Crystal record: YTiTaO6 (P42nm)

This crystal was modelled from VTiTaO6 (P42nm) by replacing V by Y.

VASP relaxed the cell in r2SCAN, with PBE PAW potentials (O, Ti_sv, Y_sv, Ta_pv), a 520 eV cutoff, Gaussian smearing of 0.1 eV. That geometry also served for the hybrid HSE06 (VASP). A copy was also relaxed with PBEsol (VASP).

Computing times, on virtual CPUs of a shared AMD EPYC server
Method | k-points | One run
r2SCAN (VASP) | 6×6×3 | 5.4 min on 2 CPUs
PBEsol (VASP) | 6×6×3 | 3.4 min on 2 CPUs
SCAN (VASP) | 6×6×3 | 5.1 min on 2 CPUs
HSE06 (VASP) | 4×4×2 | 20 min on 16 CPUs
One run is the wall time to compute the 18-atom cell from scratch, at fixed geometry with those k-points, plus any analysis of its bands, orbitals and charges, which differs between methods.

The crystal is tetragonal (P42nm). Its primitive cell in fractional coordinates:
a, b, c = 4.808, 4.808, 9.505 Å; α, β, γ = 90°, 90°, 90°
O 0.1771 0.1771 0.1678
O 0.3229 0.6771 0.6678
O 0.8229 0.8229 0.1678
O 0.6771 0.3229 0.6678
O 0.2065 0.2065 0.856
O 0.2935 0.7065 0.356
O 0.7935 0.7935 0.856
O 0.7065 0.2935 0.356
O 0.2082 0.2082 0.4829
O 0.2918 0.7082 0.9829
O 0.7918 0.7918 0.4829
O 0.7082 0.2918 0.9829
Ti 0 0 0.0037
Ti 0.5 0.5 0.5037
Y 0 0 0.672
Y 0.5 0.5 0.172
Ta 0 0 0.3378
Ta 0.5 0.5 0.8378

At 0 K, the machine-learned potential PET-OMat-S finds it unstable, with imaginary vibration at the zone centre (down to 47i cm⁻¹).

Property | Method and value
Band gap (eV) | r2SCAN gives 2.67, HSE06 gives 3.79, PBEsol gives 2.26
Formation energy (eV/atom) | r2SCAN gives −3.436, PBEsol gives −3.216
Volume per atom (Å³) | r2SCAN gives 12.21, PBEsol gives 12.08
Harmonic-mean electron mass (m_e) | r2SCAN gives 2.174, PBEsol gives 1.910

In r2SCAN the valence edge is mainly O p; the conduction edge is mainly Ti d and Ta d.

A sample of this composition has been made, with a cell that fits Pbcn (Surendran et al., 2002).